Relaxed structures: LaYO3

In LaYO3, a fraction x of the La atoms was replaced by Lu. Every composition used one cell of 10 atoms with 2 of these sites, and the atoms and the lattice relaxed.

LaLuY2O6 (Cm), relaxed in r2SCAN (VASP):
{"group": "Cm", "cell": {"a": 13.349, "b": 3.646, "c": 6.553, "beta": 118.03}, "sites": [["La", "2a", 0.1131, 0, 0.456], ["Lu", "2a", 0.3709, 0.5, 0.5372], ["O", "2a", 0.0041, 0.5, 0.5454], ["O", "2a", 0.1764, 0.5, 0.3268], ["O", "2a", 0.1852, 0, 0.8632], ["O", "2a", 0.3192, 0, 0.6492], ["O", "2a", 0.3449, 0.5, 0.1806], ["O", "2a", 0.4942, 0.5, 0.9677], ["Y", "2a", 0.1204, 0.5, 0.9535], ["Y", "2a", 0.3715, 0, 0.0204]]}

LaLuY2O6 (Cm), relaxed in PBEsol (VASP):
{"group": "Cm", "cell": {"a": 13.233, "b": 3.644, "c": 6.483, "beta": 118.36}, "sites": [["La", "2a", 0.3874, 0.5, 0.5465], ["Lu", "2a", 0.1292, 0, 0.4614], ["O", "2a", 0.0048, 0, 0.0286], ["O", "2a", 0.1581, 0, 0.8226], ["O", "2a", 0.1797, 0.5, 0.3495], ["O", "2a", 0.3154, 0.5, 0.138], ["O", "2a", 0.3228, 0, 0.6709], ["O", "2a", 0.4961, 0, 0.4598], ["Y", "2a", 0.1281, 0.5, 0.9765], ["Y", "2a", 0.3785, 0, 0.0463]]}
